Computed properties of SrGeF6 (Fm-3m)

The starting structure is a calculated one from the Open Quantum Materials Database.

The DFT code relaxed the cell in HSE06, with the DFT code's soft PAW datasets, plane waves to 420 eV, Gaussian smearing of 0.02 eV. A copy was also relaxed with r2SCAN, the machine-learned potential PET-MAD-S 1.6 and r2SCAN+rVV10.

Computing times, on virtual CPUs of a shared AMD EPYC server
Method | k-points | One run
HSE06 | 5×5×5 | 44 s on 2 CPUs
r2SCAN | 5×5×5 | 15 s on 1 CPU
r2SCAN+rVV10 | 5×5×5 | 30 s on 1 CPU
HISS | 3×3×3 | 34 s on 1 CPU
PET-MAD-S 1.6 | n/a | under 1 s on 1 CPU
One run is the wall time to compute the 8-atom cell from scratch, at fixed geometry with those k-points, plus any analysis of its bands, orbitals and charges, which differs between methods. Semilocal runs correct the energies, forces and stresses of HISS for a coarse k-mesh, and a single run's time leaves them out.

Property | Method and value
Band gap (eV) | HSE06 gives 8.68, r2SCAN gives 7.29, r2SCAN+rVV10 gives 7.23
Formation energy (eV/atom) | HSE06 gives −3.211, r2SCAN gives −3.299, PET-MAD-S 1.6 gives −3.318, r2SCAN+rVV10 gives −3.318
Volume per atom (Å³) | HSE06 gives 18.70, r2SCAN gives 18.59, PET-MAD-S 1.6 gives 18.66, r2SCAN+rVV10 gives 18.40
Bulk modulus (GPa) | PET-MAD-S 1.6 gives 55
Harmonic-mean electron mass (m_e) | r2SCAN gives 0.637, r2SCAN+rVV10 gives 0.628
Shear modulus (GPa) | PET-MAD-S 1.6 gives 19
Highest TO phonon at Γ (cm⁻¹) | PET-MAD-S 1.6 gives 656

In HSE06 the gap is direct.

At 0 K, PBEsol in a DFT program finds a vibration that is very soft or unstable.

The crystal is cubic (Fm-3m). Its primitive cell in fractional coordinates:
a, b, c = 5.958, 5.958, 5.958 Å; α, β, γ = 60°, 60°, 60°
F 0.7134 0.2866 0.2866
F 0.2866 0.7134 0.7134
F 0.2866 0.7134 0.2866
F 0.7134 0.2866 0.7134
F 0.2866 0.2866 0.7134
F 0.7134 0.7134 0.2866
Ge 0.5 0.5 0.5
Sr 0 0 0

Sr has 6 F at 2.42 Å; Ge has 6 F at 1.80 Å.